Relaxed structures: Cu3SbS4

In Cu3SbS4, one Sb atom in 4 was replaced by Mn or Cd. All runs used one cell of 32 atoms, in which the atoms and the lattice relaxed.

Mn substituting for Sb in Cu3SbS4 (I-42m), 1 in 4, spin-polarized, relaxed in r2SCAN:
{"group": "I-4m2", "cell": {"a": 7.548, "c": 21.31}, "sites": [["Cu", "4e", 0, 0, 0.2502], ["Cu", "4f", 0, 0.5, 0.0028], ["Cu", "16j", 0.243, 0.2503, 0.1225], ["Mn", "2a", 0, 0, 0], ["S", "8i", 0, 0.2375, 0.8169], ["S", "8i", 0, 0.2382, 0.3168], ["S", "8i", 0, 0.251, 0.0612], ["S", "8i", 0, 0.2631, 0.5658], ["Sb", "2b", 0, 0, 0.5], ["Sb", "2c", 0, 0.5, 0.25], ["Sb", "2d", 0, 0.5, 0.75]]}

Mn substituting for Sb in Cu3SbS4 (I-42m), 1 in 4, spin-polarized, relaxed in PBEsol:
{"group": "I-4m2", "cell": {"a": 7.472, "c": 21.054}, "sites": [["Cu", "4e", 0, 0, 0.2527], ["Cu", "4f", 0, 0.5, 0.0034], ["Cu", "16j", 0.2432, 0.248, 0.122], ["Mn", "2a", 0, 0, 0], ["S", "8i", 0, 0.2311, 0.8164], ["S", "8i", 0, 0.2376, 0.3198], ["S", "8i", 0, 0.2413, 0.059], ["S", "8i", 0, 0.2683, 0.566], ["Sb", "2b", 0, 0, 0.5], ["Sb", "2c", 0, 0.5, 0.25], ["Sb", "2d", 0, 0.5, 0.75]]}

Cd substituting for Sb in Cu3SbS4 (I-42m), 1 in 4, relaxed in r2SCAN:
{"group": "I-4m2", "cell": {"a": 7.572, "c": 21.537}, "sites": [["Cd", "2a", 0, 0, 0], ["Cu", "4e", 0, 0, 0.2464], ["Cu", "4f", 0, 0.5, 0.0024], ["Cu", "16j", 0.2463, 0.2534, 0.3756], ["S", "8i", 0, 0.2318, 0.3137], ["S", "8i", 0, 0.24, 0.8186], ["S", "8i", 0, 0.2633, 0.5657], ["S", "8i", 0, 0.2677, 0.0676], ["Sb", "2b", 0, 0, 0.5], ["Sb", "2c", 0, 0.5, 0.25], ["Sb", "2d", 0, 0.5, 0.75]]}

Cd substituting for Sb in Cu3SbS4 (I-42m), 1 in 4, relaxed in PBEsol:
{"group": "I-4m2", "cell": {"a": 7.518, "c": 21.317}, "sites": [["Cd", "2a", 0, 0, 0], ["Cu", "4e", 0, 0, 0.2467], ["Cu", "4f", 0, 0.5, 0.0018], ["Cu", "16j", 0.2464, 0.2523, 0.3756], ["S", "8i", 0, 0.2277, 0.3152], ["S", "8i", 0, 0.2354, 0.8193], ["S", "8i", 0, 0.2678, 0.5665], ["S", "8i", 0, 0.2684, 0.0675], ["Sb", "2b", 0, 0, 0.5], ["Sb", "2c", 0, 0.5, 0.25], ["Sb", "2d", 0, 0.5, 0.75]]}
